Relaxed structures: TiNi2Cu

In TiNi2Cu, every Ti atom was replaced by Ga, Mo or W. Each began in the structure of TiNi2Cu, and the atoms and the lattice relaxed within its symmetry.

GaNi2Cu (Fm-3m), unstable to distortion according to a learned potential, relaxed in PBEsol (GPAW):
{"group": "Fm-3m", "cell": {"a": 5.661}, "sites": [["Cu", "4a", 0, 0, 0], ["Ga", "4b", 0, 0, 0.5], ["Ni", "8c", 0.25, 0.25, 0.25]]}

GaNi2Cu (Fm-3m), held on the lattice of TiNi2Cu, spin-polarized, relaxed in PBEsol (GPAW):
{"group": "Fm-3m", "cell": {"a": 5.734}, "sites": [["Cu", "4a", 0, 0, 0], ["Ga", "4b", 0, 0, 0.5], ["Ni", "8c", 0.25, 0.25, 0.25]]}
